Crystal record: Ta2MoReS4Te4 (Pm)

Ta2MoReS4Te4 was modelled from Mo3ReS4Te4 (Pm; itself made from MoS2 by substitution) by replacing 66.7% of the Mo by Ta in an ordered pattern.

How was it computed?
PBE+D3(BJ): plane-wave DFT (VASP), gave the structure

Computing times, on virtual CPUs of a shared server
Method | k-points | One run
PBE+D3(BJ) (VASP) | 5×9×2 | 5.1 min on 1 CPU
r2SCAN+rVV10 (VASP) | 5×9×2 | 9.3 min on 2 CPUs
One run is the wall time to compute the 12-atom cell from scratch, at fixed geometry with those k-points, plus any analysis of its bands, orbitals and charges, which differs between methods.

The density of states is a broadened average over interpolated bands, and can be 20% or more from the value at the Fermi level itself. The orbitals' densities at the program's own Fermi level add up to more than the PBE+D3(BJ) density of states. Two such values in three are over 10% too low, and some by half. The formation energy's elemental references include the S8 molecule.

Where are the atoms?
The crystal is monoclinic (Pm). Its primitive cell in POSCAR format:
Ta2MoReS4Te4
1.0
-5.8215 0 0.1227
0 3.3754 0
0.3086 0 -12.8697
S Ta Mo Te Re
4 2 1 4 1
Direct
0.8177 0 0.3794
0.7932 0 0.1407
0.3119 0.5 0.3694
0.2061 0 0.8689
0.6468 0.5 0.2598
0.3532 0.5 0.7543
0.1282 0 0.2582
0.6865 0.5 0.6102
0.7197 0.5 0.898
0.1774 0 0.5983
0.2835 0.5 0.1102
0.8758 0 0.7527

What is known of its stability?
Its PBE+D3(BJ) energy of mixing from Mo3ReS4Te4 and Ta3ReS4Te4 in the Pm structure is −24 meV/atom.

What does the calculation predict?
Formation energy (eV/atom): PBE+D3(BJ) gives −0.648
Volume per atom (Å³): PBE+D3(BJ) gives 21.06
Density of states within 0.4 eV of E_F (states/eV per atom): PBE+D3(BJ) gives 0.27

It has no band gap in PBE+D3(BJ).